Relaxed structures: ZrH2

In ZrH2, every H atom was replaced by F or Cl. Each began in the structure of ZrH2, and the atoms and the lattice relaxed within its symmetry.

ZrF2 (I4/mmm), unstable to distortion according to a learned potential, relaxed in r2SCAN (our DFT code):
{"group": "I4/mmm", "cell": {"a": 3.968, "c": 4.837}, "sites": [["F", "4d", 0, 0.5, 0.25], ["Zr", "2a", 0, 0, 0]]}

ZrF2 (I4/mmm), unstable to distortion according to a learned potential, relaxed in PBEsol (our DFT code):
{"group": "I4/mmm", "cell": {"a": 3.935, "c": 4.799}, "sites": [["F", "4d", 0, 0.5, 0.25], ["Zr", "2a", 0, 0, 0]]}

ZrF2 (I4/mmm), unstable to distortion according to a learned potential, relaxed in LDA (Quantum ESPRESSO):
{"group": "I4/mmm", "cell": {"a": 3.89, "c": 4.726}, "sites": [["F", "4d", 0, 0.5, 0.25], ["Zr", "2a", 0, 0, 0]]}

ZrCl2 (Fm-3m), relaxed in r2SCAN (our DFT code):
{"group": "Fm-3m", "cell": {"a": 6.328}, "sites": [["Cl", "8c", 0.25, 0.25, 0.25], ["Zr", "4a", 0, 0, 0]]}

ZrCl2 (Fm-3m), relaxed in LDA (Quantum ESPRESSO):
{"group": "Fm-3m", "cell": {"a": 6.156}, "sites": [["Cl", "8c", 0.25, 0.25, 0.25], ["Zr", "4a", 0, 0, 0]]}
